Relaxed structures: Cd6Zn2Se5Te3

Shear strain was applied to Cd6Zn2Se5Te3 between [0001] and [1-100]. The strain is the decrease of the right angle between them, in hundredths of a radian. Indices refer to the conventional cell of the ordered crystal (P3m1). Only the atoms relaxed in the strained cells.

Cd6Zn2Se5Te3 (P3m1), relaxed in PBEsol (VASP):
{"group": "P3m1", "cell": {"a": 4.327, "c": 28.501}, "sites": [["Cd", "1a", 0, 0, 0.363], ["Cd", "1a", 0, 0, 0.6402], ["Cd", "1c", "2/3", "1/3", 0.2398], ["Cd", "1c", "2/3", "1/3", 0.502], ["Cd", "1c", "2/3", "1/3", 0.7628], ["Cd", "1c", "2/3", "1/3", 0.9946], ["Se", "1a", 0, 0, 0.2094], ["Se", "1a", 0, 0, 0.7321], ["Se", "1a", 0, 0, 0.964], ["Se", "1c", "2/3", "1/3", 0.3324], ["Se", "1c", "2/3", "1/3", 0.8556], ["Te", "1a", 0, 0, 0.4614], ["Te", "1c", "2/3", "1/3", 0.0932], ["Te", "1c", "2/3", "1/3", 0.5996], ["Zn", "1a", 0, 0, 0.1234], ["Zn", "1a", 0, 0, 0.8781]]}

Cd6Zn2Se5Te3 (P3m1), +0.75% shear strain between [0001] and [1-100], relaxed in HSE06 (VASP):
{"group": "Cm", "cell": {"a": 7.575, "b": 4.374, "c": 28.737, "beta": 90.43}, "sites": [["Cd", "2a", 0.0012, 0, 0.3631], ["Cd", "2a", 0.3329, 0, 0.7623], ["Cd", "2a", 0.3339, 0, 0.5017], ["Cd", "2a", 0.3342, 0, 0.9944], ["Cd", "2a", 0.3346, 0, 0.2401], ["Cd", "2a", 0.4997, 0.5, 0.6397], ["Se", "2a", 0.0001, 0, 0.9642], ["Se", "2a", 0.0006, 0, 0.2099], ["Se", "2a", 0.3325, 0, 0.8551], ["Se", "2a", 0.3338, 0, 0.3327], ["Se", "2a", 0.4989, 0.5, 0.7319], ["Te", "2a", 0.3321, 0, 0.5997], ["Te", "2a", 0.3329, 0, 0.0932], ["Te", "2a", 0.4995, 0.5, 0.4617], ["Zn", "2a", 0.0002, 0, 0.1238], ["Zn", "2a", 0.4995, 0.5, 0.8783]]}

Cd6Zn2Se5Te3 (P3m1), +0.75% shear strain between [0001] and [1-100], relaxed in PBEsol (VASP):
{"group": "Cm", "cell": {"a": 7.495, "b": 4.327, "c": 28.5, "beta": 90.43}, "sites": [["Cd", "2a", 0.0013, 0, 0.363], ["Cd", "2a", 0.3333, 0, 0.7628], ["Cd", "2a", 0.3336, 0, 0.502], ["Cd", "2a", 0.3342, 0, 0.9946], ["Cd", "2a", 0.3345, 0, 0.2399], ["Cd", "2a", 0.4996, 0.5, 0.6401], ["Se", "2a", 0.0001, 0, 0.964], ["Se", "2a", 0.0004, 0, 0.2094], ["Se", "2a", 0.3329, 0, 0.8555], ["Se", "2a", 0.3338, 0, 0.3324], ["Se", "2a", 0.4992, 0.5, 0.732], ["Te", "2a", 0.3319, 0, 0.5996], ["Te", "2a", 0.3327, 0, 0.0932], ["Te", "2a", 0.4992, 0.5, 0.4614], ["Zn", "2a", 0.5, 0.5, 0.8781], ["Zn", "2a", 0.5, 0.5, 0.1235]]}

Cd6Zn2Se5Te3 (P3m1), +0.75% shear strain between [0001] and [1-100], relaxed in r2SCAN (VASP):
{"group": "Cm", "cell": {"a": 7.559, "b": 4.364, "c": 28.715, "beta": 90.43}, "sites": [["Cd", "2a", 0.0016, 0, 0.363], ["Cd", "2a", 0.3329, 0, 0.7629], ["Cd", "2a", 0.3337, 0, 0.502], ["Cd", "2a", 0.3344, 0, 0.9944], ["Cd", "2a", 0.3349, 0, 0.2397], ["Cd", "2a", 0.4995, 0.5, 0.6403], ["Se", "2a", 0.0003, 0, 0.9638], ["Se", "2a", 0.0008, 0, 0.2092], ["Se", "2a", 0.3324, 0, 0.8556], ["Se", "2a", 0.3341, 0, 0.3323], ["Se", "2a", 0.4988, 0.5, 0.7323], ["Te", "2a", 0.3319, 0, 0.5999], ["Te", "2a", 0.3328, 0, 0.0932], ["Te", "2a", 0.4993, 0.5, 0.4615], ["Zn", "2a", 0, 0, 0.1235], ["Zn", "2a", 0.4994, 0.5, 0.8782]]}

Cd6Zn2Se5Te3 (P3m1), +1.5% shear strain between [0001] and [1-100], relaxed in HSE06 (VASP):
{"group": "Cm", "cell": {"a": 7.575, "b": 4.374, "c": 28.738, "beta": 90.86}, "sites": [["Cd", "2a", 0.0027, 0, 0.3631], ["Cd", "2a", 0.3325, 0, 0.7623], ["Cd", "2a", 0.3344, 0, 0.5017], ["Cd", "2a", 0.3351, 0, 0.9944], ["Cd", "2a", 0.336, 0, 0.2401], ["Cd", "2a", 0.4994, 0.5, 0.6397], ["Se", "2a", 0.0002, 0, 0.9642], ["Se", "2a", 0.0012, 0, 0.2099], ["Se", "2a", 0.3315, 0, 0.8551], ["Se", "2a", 0.3345, 0, 0.3327], ["Se", "2a", 0.4977, 0.5, 0.7318], ["Te", "2a", 0.3309, 0, 0.5997], ["Te", "2a", 0.3325, 0, 0.0932], ["Te", "2a", 0.4991, 0.5, 0.4617], ["Zn", "2a", 0.0003, 0, 0.1238], ["Zn", "2a", 0.4988, 0.5, 0.8783]]}

Cd6Zn2Se5Te3 (P3m1), +1.5% shear strain between [0001] and [1-100], relaxed in PBEsol (VASP):
{"group": "Cm", "cell": {"a": 7.496, "b": 4.327, "c": 28.501, "beta": 90.86}, "sites": [["Cd", "2a", 0.0026, 0, 0.363], ["Cd", "2a", 0.3333, 0, 0.7628], ["Cd", "2a", 0.3339, 0, 0.502], ["Cd", "2a", 0.3352, 0, 0.9946], ["Cd", "2a", 0.3357, 0, 0.2398], ["Cd", "2a", 0.4992, 0.5, 0.6402], ["Se", "2a", 0.0003, 0, 0.964], ["Se", "2a", 0.0008, 0, 0.2094], ["Se", "2a", 0.3323, 0, 0.8555], ["Se", "2a", 0.3343, 0, 0.3324], ["Se", "2a", 0.4984, 0.5, 0.7321], ["Te", "2a", 0.3306, 0, 0.5996], ["Te", "2a", 0.3319, 0, 0.0932], ["Te", "2a", 0.4985, 0.5, 0.4614], ["Zn", "2a", 0.4998, 0.5, 0.8781], ["Zn", "2a", 0.4998, 0.5, 0.1234]]}

Cd6Zn2Se5Te3 (P3m1), +1.5% shear strain between [0001] and [1-100], relaxed in r2SCAN (VASP):
{"group": "Cm", "cell": {"a": 7.559, "b": 4.364, "c": 28.715, "beta": 90.86}, "sites": [["Cd", "2a", 0.003, 0, 0.363], ["Cd", "2a", 0.3325, 0, 0.7629], ["Cd", "2a", 0.3342, 0, 0.502], ["Cd", "2a", 0.3353, 0, 0.9944], ["Cd", "2a", 0.3364, 0, 0.2397], ["Cd", "2a", 0.4995, 0.5, 0.6402], ["Se", "2a", 0.0004, 0, 0.9638], ["Se", "2a", 0.0015, 0, 0.2092], ["Se", "2a", 0.3313, 0, 0.8556], ["Se", "2a", 0.3347, 0, 0.3323], ["Se", "2a", 0.4977, 0.5, 0.7323], ["Te", "2a", 0.3309, 0, 0.5999], ["Te", "2a", 0.332, 0, 0.0932], ["Te", "2a", 0.4989, 0.5, 0.4615], ["Zn", "2a", 0.4986, 0.5, 0.8782], ["Zn", "2a", 0.4998, 0.5, 0.1235]]}

Cd6Zn2Se5Te3 (P3m1), +2.25% shear strain between [0001] and [1-100], relaxed in HSE06 (VASP):
{"group": "Cm", "cell": {"a": 7.576, "b": 4.374, "c": 28.739, "beta": 91.29}, "sites": [["Cd", "2a", 0.004, 0, 0.3631], ["Cd", "2a", 0.332, 0, 0.7623], ["Cd", "2a", 0.3346, 0, 0.5017], ["Cd", "2a", 0.3359, 0, 0.9944], ["Cd", "2a", 0.3375, 0, 0.2401], ["Cd", "2a", 0.4988, 0.5, 0.6397], ["Se", "2a", 0.0003, 0, 0.9642], ["Se", "2a", 0.002, 0, 0.2099], ["Se", "2a", 0.3306, 0, 0.8551], ["Se", "2a", 0.3351, 0, 0.3327], ["Se", "2a", 0.4965, 0.5, 0.7318], ["Te", "2a", 0.3294, 0, 0.5996], ["Te", "2a", 0.3324, 0, 0.0932], ["Te", "2a", 0.4983, 0.5, 0.4616], ["Zn", "2a", 0.001, 0, 0.1238], ["Zn", "2a", 0.4983, 0.5, 0.8783]]}

Cd6Zn2Se5Te3 (P3m1), +2.25% shear strain between [0001] and [1-100], relaxed in PBEsol (VASP):
{"group": "Cm", "cell": {"a": 7.496, "b": 4.327, "c": 28.502, "beta": 91.29}, "sites": [["Cd", "2a", 0.005, 0, 0.363], ["Cd", "2a", 0.3324, 0, 0.7629], ["Cd", "2a", 0.3341, 0, 0.5021], ["Cd", "2a", 0.3366, 0, 0.9946], ["Cd", "2a", 0.3378, 0, 0.2399], ["Cd", "2a", 0.4977, 0.5, 0.6402], ["Se", "2a", 0.0008, 0, 0.964], ["Se", "2a", 0.002, 0, 0.2094], ["Se", "2a", 0.3312, 0, 0.8555], ["Se", "2a", 0.3358, 0, 0.3324], ["Se", "2a", 0.4967, 0.5, 0.7321], ["Te", "2a", 0.3282, 0, 0.5996], ["Te", "2a", 0.3316, 0, 0.0932], ["Te", "2a", 0.4975, 0.5, 0.4614], ["Zn", "2a", 0.0002, 0, 0.1234], ["Zn", "2a", 0.4991, 0.5, 0.8781]]}

Cd6Zn2Se5Te3 (P3m1), +2.25% shear strain between [0001] and [1-100], relaxed in r2SCAN (VASP):
{"group": "Cm", "cell": {"a": 7.559, "b": 4.364, "c": 28.716, "beta": 91.29}, "sites": [["Cd", "2a", 0.0046, 0, 0.363], ["Cd", "2a", 0.3314, 0, 0.7629], ["Cd", "2a", 0.3343, 0, 0.5021], ["Cd", "2a", 0.336, 0, 0.9944], ["Cd", "2a", 0.3384, 0, 0.2397], ["Cd", "2a", 0.4983, 0.5, 0.6403], ["Se", "2a", 0.0003, 0, 0.9638], ["Se", "2a", 0.0028, 0, 0.2092], ["Se", "2a", 0.3299, 0, 0.8556], ["Se", "2a", 0.3355, 0, 0.3323], ["Se", "2a", 0.4958, 0.5, 0.7323], ["Te", "2a", 0.3287, 0, 0.5999], ["Te", "2a", 0.3333, 0, 0.0932], ["Te", "2a", 0.4979, 0.5, 0.4615], ["Zn", "2a", 0.002, 0, 0.1235], ["Zn", "2a", 0.4976, 0.5, 0.8782]]}
